Relaxed structures: TiO2

Biaxial strain was applied to TiO2 in the (001) plane. Positive strain is tensile. The atoms and the rest of the lattice relaxed, so that the only stress is the imposed one.

TiO2 (I41/amd), -1.5% biaxial strain in the (001) plane, relaxed in PBEsol (Quantum ESPRESSO):
{"group": "I4_1/amd", "origin": 2, "cell": {"a": 3.716, "c": 9.788}, "sites": [["O", "8e", 0, 0.25, 0.1705], ["Ti", "4b", 0, 0.25, 0.375]]}

TiO2 (I41/amd), -0.75% biaxial strain in the (001) plane, relaxed in PBEsol (Quantum ESPRESSO):
{"group": "I4_1/amd", "origin": 2, "cell": {"a": 3.744, "c": 9.667}, "sites": [["O", "8e", 0, 0.25, 0.1689], ["Ti", "4b", 0, 0.25, 0.375]]}

TiO2 (I41/amd), +0.75% biaxial strain in the (001) plane, relaxed in PBEsol (Quantum ESPRESSO):
{"group": "I4_1/amd", "origin": 2, "cell": {"a": 3.801, "c": 9.447}, "sites": [["O", "8e", 0, 0.25, 0.166], ["Ti", "4b", 0, 0.25, 0.375]]}

TiO2 (I41/amd), +1.5% biaxial strain in the (001) plane, relaxed in PBEsol (Quantum ESPRESSO):
{"group": "I4_1/amd", "origin": 2, "cell": {"a": 3.829, "c": 9.349}, "sites": [["O", "8e", 0, 0.25, 0.1646], ["Ti", "4b", 0, 0.25, 0.375]]}

TiO2 (I41/amd), +1.5% biaxial strain in the (001) plane, other dimensions held, relaxed in PBEsol (Quantum ESPRESSO):
{"group": "I4_1/amd", "origin": 2, "cell": {"a": 3.829, "c": 9.553}, "sites": [["O", "8e", 0, 0.25, 0.1674], ["Ti", "4b", 0, 0.25, 0.375]]}
